Relaxed structures: W2OF8

In W2OF8, one W atom in 6 was replaced by Nb or Ta. All runs used one cell of 33 atoms, in which the atoms and the lattice relaxed.

W2OF8 (C2/m), relaxed in LDA (SIESTA):
{"group": "C2/m", "cell": {"a": 5.558, "b": 8.417, "c": 6.458, "beta": 91.0}, "sites": [["F", "4i", 0.0596, 0, 0.1834], ["F", "4i", 0.1971, 0.5, 0.4268], ["F", "8j", 0.0999, 0.2829, 0.7027], ["O", "2b", 0, 0.5, 0], ["W", "4i", 0.1211, 0.5, 0.737]]}

Nb substituting for W in W2OF8 (C2/m), 1 in 6, relaxed in r2SCAN+rVV10 (our DFT code):
33
Lattice="2.8554 -4.3583 6.5578 2.8554 4.3583 6.5578 -5.8961 0 6.4918" pbc="T T T"
O -0.656 0 1.79
W -1.36 0 3.482
F 0.405 0 4.534
F -1.824 0 5.492
F -0.17 -1.814 6.342
F -0.17 1.814 6.342
F 2.719 -2.514 6.353
F 2.719 2.514 6.353
Nb -5.84 0 6.517
W -0.048 0 6.579
F -4.038 0 6.911
F 1.723 0 7.108
O -0.727 0 8.285
F -3.188 0 9.419
F 2.612 0 9.545
W -1.423 0 9.992
F -1.32 -1.821 10.201
F -1.32 1.821 10.201
F 1.565 -2.543 10.282
F 1.565 2.543 10.282
F 0.347 0 11.076
F -1.948 0 11.99
F 3.933 0 12.012
F -0.257 -1.815 12.851
F -0.257 1.815 12.851
W -0.177 0 13.089
F 1.591 0 13.657
O -0.851 0 14.801
F 2.592 0 16.059
W -1.497 0 16.533
F -1.404 -1.827 16.694
F -1.404 1.827 16.694
F 0.28 0 17.548

Nb substituting for W in W2OF8 (C2/m), 1 in 6, relaxed in rVV10 (our DFT code):
33
Lattice="2.8571 -4.4099 6.6274 2.8571 4.4099 6.6274 -5.9693 0 6.5911" pbc="T T T"
O -0.676 0 1.811
W -1.399 0 3.514
F 0.381 0 4.585
F -1.845 0 5.563
F -0.181 -1.853 6.449
F -0.181 1.853 6.449
F 2.738 -2.538 6.451
F 2.738 2.538 6.451
Nb -5.907 0 6.62
W -0.053 0 6.668
F -4.083 0 7.025
F 1.743 0 7.182
O -0.766 0 8.388
F -3.28 0 9.555
F 2.578 0 9.637
W -1.489 0 10.106
F -1.382 -1.858 10.307
F -1.382 1.858 10.307
F 1.519 -2.564 10.373
F 1.519 2.564 10.373
F 0.3 0 11.202
F 3.923 0 12.142
F -1.983 0 12.154
F -0.28 -1.851 13.038
F -0.28 1.851 13.038
W -0.194 0 13.259
F 1.6 0 13.804
O -0.9 0 14.982
F 2.527 0 16.24
W -1.583 0 16.727
F -1.491 -1.862 16.879
F -1.491 1.862 16.879
F 0.212 0 17.76

Nb substituting for W in W2OF8 (C2/m), 1 in 6, relaxed in LDA (SIESTA):
33
Lattice="2.6284 -4.2139 6.4646 2.6284 4.2139 6.4646 -5.6878 0 6.513" pbc="T T T"
O -0.663 0 1.78
W -1.381 0 3.46
F 0.348 0 4.515
F -1.809 0 5.456
F 2.54 -2.371 6.248
F 2.54 2.371 6.248
F -0.214 -1.826 6.312
F -0.214 1.826 6.312
Nb -5.609 0 6.544
W -0.072 0 6.54
F -3.81 0 6.96
F 1.696 0 7.029
O -0.8 0 8.227
F -3.299 0 9.393
F 2.225 0 9.402
W -1.535 0 9.912
W 4.005 0 9.883
F -1.422 -1.831 10.126
F -1.422 1.831 10.126
F 1.31 -2.396 10.169
F 1.31 2.396 10.169
F 0.201 0 10.982
F 3.542 0 11.84
F -2.011 0 11.908
F -0.364 -1.822 12.749
F -0.364 1.822 12.749
W -0.277 0 12.989
F 1.49 0 13.512
O -0.99 0 14.682
F 2.118 0 15.87
F -1.596 -1.836 16.56
F -1.596 1.836 16.56
F 0.057 0 17.405

Ta substituting for W in W2OF8 (C2/m), 1 in 6, relaxed in r2SCAN+rVV10 (our DFT code):
33
Lattice="2.8518 -4.3592 6.5583 2.8518 4.3592 6.5583 -5.8959 0 6.4958" pbc="T T T"
O -0.685 0 1.769
W -1.375 0 3.487
F 0.392 0 4.525
F -1.825 0 5.487
F -0.171 -1.816 6.336
F -0.171 1.816 6.336
F 2.73 -2.502 6.382
F 2.73 2.502 6.382
Ta -5.864 0 6.515
W -0.043 0 6.579
F -4.064 0 6.891
F 1.726 0 7.104
O -0.725 0 8.283
F -3.189 0 9.407
F 2.619 0 9.529
W -1.425 0 9.988
F -1.32 -1.823 10.197
F -1.32 1.823 10.197
F 1.558 -2.542 10.269
F 1.558 2.542 10.269
F 0.343 0 11.075
F -1.956 0 11.986
F 3.947 0 12.05
F -0.269 -1.817 12.855
F -0.269 1.817 12.855
W -0.186 0 13.087
F 1.585 0 13.65
O -0.854 0 14.803
F 2.571 0 16.064
W -1.493 0 16.53
F -1.395 -1.821 16.738
F -1.395 1.821 16.738
F 0.29 0 17.589

Ta substituting for W in W2OF8 (C2/m), 1 in 6, relaxed in rVV10 (our DFT code):
33
Lattice="2.8522 -4.4116 6.6277 2.8522 4.4116 6.6277 -5.9668 0 6.5951" pbc="T T T"
O -0.696 0 1.793
W -1.412 0 3.516
F 0.366 0 4.576
F -1.843 0 5.553
F -0.184 -1.853 6.443
F -0.184 1.853 6.443
F 2.75 -2.526 6.486
F 2.75 2.526 6.486
Ta -5.92 0 6.617
W -0.047 0 6.669
F -4.096 0 7.003
F 1.748 0 7.177
O -0.764 0 8.386
F -3.283 0 9.542
F 2.58 0 9.627
W -1.493 0 10.102
F -1.389 -1.861 10.3
F -1.389 1.861 10.3
F 1.507 -2.563 10.359
F 1.507 2.563 10.359
F 0.293 0 11.197
F -1.998 0 12.144
F 3.937 0 12.185
F -0.294 -1.852 13.037
F -0.294 1.852 13.037
W -0.21 0 13.256
F 1.586 0 13.808
O -0.907 0 14.984
F 2.506 0 16.243
W -1.579 0 16.726
F -1.474 -1.856 16.923
F -1.474 1.856 16.923
F 0.23 0 17.804

Ta substituting for W in W2OF8 (C2/m), 1 in 6, relaxed in LDA (SIESTA):
33
Lattice="2.6227 -4.216 6.4569 2.6227 4.216 6.4569 -5.6892 0 6.5115" pbc="T T T"
O -0.675 0 1.758
W -1.39 0 3.455
F 0.333 0 4.502
F -1.802 0 5.44
F 2.549 -2.369 6.278
F -0.216 -1.827 6.301
F -0.216 1.827 6.301
F 2.549 2.369 6.278
Ta -5.621 0 6.537
W -0.065 0 6.534
F -3.829 0 6.92
F 1.702 0 7.02
O -0.804 0 8.216
F -3.311 0 9.37
F 2.223 0 9.39
W -1.547 0 9.895
W 4.003 0 9.87
F 1.298 -2.395 10.139
F -1.436 -1.834 10.106
F -1.436 1.834 10.106
F 1.298 2.395 10.139
F 0.185 0 10.963
F -2.03 0 11.888
F 3.551 0 11.867
F -0.377 -1.824 12.734
F -0.377 1.824 12.734
W -0.295 0 12.973
F 1.473 0 13.502
O -1.003 0 14.67
F 2.097 0 15.855
F -1.586 -1.83 16.585
F -1.586 1.83 16.585
F 0.068 0 17.427
